Relaxed structures: HfZr2Ru3

In HfZr2Ru3, one Hf atom in 4 was replaced by Y, Nb or W. All runs used one cell of 24 atoms, in which the atoms and the lattice relaxed.

HfZr2Ru3 (P4/mmm), relaxed in PBEsol (Quantum ESPRESSO):
{"group": "P4/mmm", "cell": {"a": 3.22, "c": 9.683}, "sites": [["Hf", "1a", 0, 0, 0], ["Ru", "1d", 0.5, 0.5, 0.5], ["Ru", "2h", 0.5, 0.5, 0.1647], ["Zr", "2g", 0, 0, 0.3329]]}

Y substituting for Hf in HfZr2Ru3 (P4/mmm), 1 in 4, relaxed in r2SCAN (VASP):
{"group": "I4/mmm", "cell": {"a": 6.525, "c": 19.569}, "sites": [["Hf", "2b", 0, 0, 0.5], ["Hf", "4c", 0, 0.5, 0], ["Ru", "8f", 0.25, 0.25, 0.25], ["Ru", "16m", 0.2454, 0.2454, 0.4161], ["Y", "2a", 0, 0, 0], ["Zr", "4e", 0, 0, 0.1672], ["Zr", "4e", 0, 0, 0.3341], ["Zr", "8g", 0, 0.5, 0.1663]]}

Y substituting for Hf in HfZr2Ru3 (P4/mmm), 1 in 4, relaxed in PBEsol (Quantum ESPRESSO):
{"group": "I4/mmm", "cell": {"a": 6.471, "c": 19.394}, "sites": [["Hf", "2b", 0, 0, 0.5], ["Hf", "4c", 0, 0.5, 0], ["Ru", "8f", 0.25, 0.25, 0.25], ["Ru", "16m", 0.2457, 0.2457, 0.4159], ["Y", "2a", 0, 0, 0], ["Zr", "4e", 0, 0, 0.1673], ["Zr", "4e", 0, 0, 0.3338], ["Zr", "8g", 0, 0.5, 0.1665]]}

Nb substituting for Hf in HfZr2Ru3 (P4/mmm), 1 in 4, relaxed in r2SCAN (VASP):
{"group": "I4/mmm", "cell": {"a": 6.478, "c": 19.483}, "sites": [["Hf", "2b", 0, 0, 0.5], ["Hf", "4c", 0, 0.5, 0], ["Nb", "2a", 0, 0, 0], ["Ru", "8f", 0.25, 0.25, 0.25], ["Ru", "16m", 0.2481, 0.2481, 0.0811], ["Zr", "4e", 0, 0, 0.166], ["Zr", "4e", 0, 0, 0.3336], ["Zr", "8g", 0, 0.5, 0.1663]]}

Nb substituting for Hf in HfZr2Ru3 (P4/mmm), 1 in 4, relaxed in PBEsol (Quantum ESPRESSO):
{"group": "I4/mmm", "cell": {"a": 6.428, "c": 19.331}, "sites": [["Hf", "2b", 0, 0, 0.5], ["Hf", "4c", 0, 0.5, 0], ["Nb", "2a", 0, 0, 0], ["Ru", "8f", 0.25, 0.25, 0.25], ["Ru", "16m", 0.248, 0.248, 0.0814], ["Zr", "4e", 0, 0, 0.1661], ["Zr", "4e", 0, 0, 0.3335], ["Zr", "8g", 0, 0.5, 0.1664]]}

W substituting for Hf in HfZr2Ru3 (P4/mmm), 1 in 4, relaxed in r2SCAN (VASP):
{"group": "I4/mmm", "cell": {"a": 6.468, "c": 19.435}, "sites": [["Hf", "2b", 0, 0, 0.5], ["Hf", "4c", 0, 0.5, 0], ["Ru", "8f", 0.25, 0.25, 0.25], ["Ru", "16m", 0.2474, 0.2474, 0.0805], ["W", "2a", 0, 0, 0], ["Zr", "4e", 0, 0, 0.1645], ["Zr", "4e", 0, 0, 0.3327], ["Zr", "8g", 0, 0.5, 0.1662]]}

W substituting for Hf in HfZr2Ru3 (P4/mmm), 1 in 4, relaxed in PBEsol (Quantum ESPRESSO):
{"group": "I4/mmm", "cell": {"a": 6.418, "c": 19.287}, "sites": [["Hf", "2b", 0, 0, 0.5], ["Hf", "4c", 0, 0.5, 0], ["Ru", "8f", 0.25, 0.25, 0.25], ["Ru", "16m", 0.2471, 0.2471, 0.0808], ["W", "2a", 0, 0, 0], ["Zr", "4e", 0, 0, 0.1648], ["Zr", "4e", 0, 0, 0.3327], ["Zr", "8g", 0, 0.5, 0.1663]]}
